Relaxed structures: BaSnF4

Sheets with different numbers of (001) layers were taken from layered BaSnF4, stacked as in the bulk. Indices refer to the conventional cell of the ordered crystal (P4/nmm). Each sheet stands free in vacuum, and its atoms and in-plane lattice relaxed.

BaSnF4 (P4/nmm), relaxed in PBE+D3 (CP2K):
{"group": "P4/nmm", "origin": 2, "cell": {"a": 4.467, "c": 11.066}, "sites": [["Ba", "2c", 0.25, 0.25, 0.6328], ["F", "2b", 0.25, 0.75, 0.5], ["F", "2c", 0.25, 0.25, 0.3159], ["F", "4f", 0.25, 0.75, 0.1822], ["Sn", "2c", 0.25, 0.25, 0.1248]]}

A sheet of BaSnF4 (P4/nmm), 1 layer, unstable to distortion according to a learned potential, relaxed in PBE+D3 (CP2K):
12
Lattice="4.471 0 0 0 4.471 0 0 0 21.2676" pbc="T T F"
Sn 0 2.235 6.487
F 0 0 7.122
F 2.235 2.235 7.122
F 0 2.235 8.603
Ba 2.235 0 9.171
F 0 0 10.634
F 2.235 2.235 10.634
Ba 0 2.235 12.097
F 2.235 0 12.665
F 0 0 14.146
F 2.235 2.235 14.146
Sn 2.235 0 14.781

A sheet of BaSnF4 (P4/nmm), 2 layers, relaxed in PBE+D3 (CP2K):
24
Lattice="4.4829 0 0 0 4.4829 0 0 0 32.1423" pbc="T T F"
Sn 0 2.241 6.549
F 0 0 7.179
F 2.241 2.241 7.179
F 0 2.241 8.662
Ba 2.241 0 9.216
F 0 0 10.666
F 2.241 2.241 10.666
Ba 0 2.241 12.116
F 2.241 0 12.661
F 0 0 14.143
F 2.241 2.241 14.143
Sn 2.241 0 14.77
Sn 0 2.241 17.372
F 0 0 17.999
F 2.241 2.241 17.999
F 0 2.241 19.482
Ba 2.241 0 20.026
F 0 0 21.476
F 2.241 2.241 21.476
Ba 0 2.241 22.926
F 2.241 0 23.48
F 0 0 24.963
F 2.241 2.241 24.963
Sn 2.241 0 25.593
